Relaxed structures: GeSi5N8

In GeSi5N8, one N atom in 16 (site 3 of 8) was replaced by C, O or S. All runs used one cell of 28 atoms, in which the atoms and the lattice relaxed.

C substituting for N (site 3 of 8) in GeSi5N8 (Pm), 1 in 16, spin-polarized, relaxed in PBEsol (Quantum ESPRESSO):
28
Lattice="0 0 -5.9171 -3.806 6.7034 0 7.7008 0.0088 2.9585" pbc="T T T"
N 2.425 0.207 -4.442
Si 0.275 2.745 -4.437
N 0.011 4.458 -4.413
Si -1.588 5.155 -4.436
Si 2.46 1.171 -2.959
Ge 5.506 1.531 -2.959
N 1.073 2.233 -2.959
N 3.819 2.252 -2.959
Si 3.669 3.984 -2.959
N -2.45 4.717 -2.959
N 1.441 6.419 -2.959
N 2.425 0.207 -1.475
N 6.404 2.066 -1.485
Si 0.275 2.745 -1.48
N 0.011 4.458 -1.504
N 2.854 4.487 -1.492
Si -1.588 5.155 -1.481
Si 1.416 5.476 -1.519
Si 2.454 1.182 0
Ge 5.474 1.595 0
N 1.064 2.241 0
N 3.785 2.294 0
Si 3.639 4.016 0
N -2.431 4.703 0
C 1.43 6.444 0
N 6.404 2.066 1.485
N 2.854 4.487 1.492
Si 1.416 5.476 1.519

O substituting for N (site 3 of 8) in GeSi5N8 (Pm), 1 in 16, spin-polarized, relaxed in PBEsol (Quantum ESPRESSO):
28
Lattice="0 0 -5.8641 -3.8628 6.7835 0 7.7527 -0.0275 2.932" pbc="T T T"
N 2.457 0.207 -4.407
Si 0.244 2.772 -4.397
N -0.005 4.5 -4.365
Si -1.603 5.227 -4.396
Si 2.465 1.185 -2.932
Ge 5.518 1.534 -2.932
N 1.067 2.25 -2.932
N 3.831 2.262 -2.932
Si 3.709 3.998 -2.932
N -2.482 4.794 -2.932
N 1.426 6.474 -2.932
N 2.457 0.207 -1.457
N 6.411 2.107 -1.474
Si 0.244 2.772 -1.467
N -0.005 4.5 -1.499
N 2.88 4.544 -1.5
Si -1.603 5.227 -1.468
Si 1.421 5.459 -1.513
Si 2.443 1.21 0
Ge 5.428 1.638 0
N 1.035 2.247 0
N 3.724 2.371 0
Si 3.649 4.077 0
N -2.446 4.759 0
O 1.482 6.154 0
N 6.411 2.107 1.474
N 2.88 4.544 1.5
Si 1.421 5.459 1.513

S substituting for N (site 3 of 8) in GeSi5N8 (Pm), 1 in 16, spin-polarized, relaxed in PBEsol (Quantum ESPRESSO):
28
Lattice="0 0 -5.9641 -3.8684 6.816 0 7.7897 -0.0127 2.982" pbc="T T T"
N 2.409 0.207 -4.468
Si 0.266 2.77 -4.482
N -0.013 4.484 -4.466
Si -1.595 5.244 -4.48
Si 1.461 5.354 -4.169
Si 2.45 1.181 -2.982
Ge 5.511 1.587 -2.982
N 1.049 2.248 -2.982
N 3.814 2.29 -2.982
Si 3.737 4.033 -2.982
N -2.429 4.76 -2.982
N 1.43 6.597 -2.982
Si 1.461 5.354 -1.795
N 2.409 0.207 -1.496
N 6.463 2.113 -1.523
Si 0.266 2.77 -1.482
N -0.013 4.484 -1.498
N 2.972 4.57 -1.494
Si -1.595 5.244 -1.484
Si 2.482 1.185 0
Ge 5.551 1.855 0
N 1.074 2.255 0
N 3.803 2.36 0
Si 3.714 4.103 0
N -2.442 4.771 0
S 1.227 6.536 0
N 6.463 2.113 1.523
N 2.972 4.57 1.494
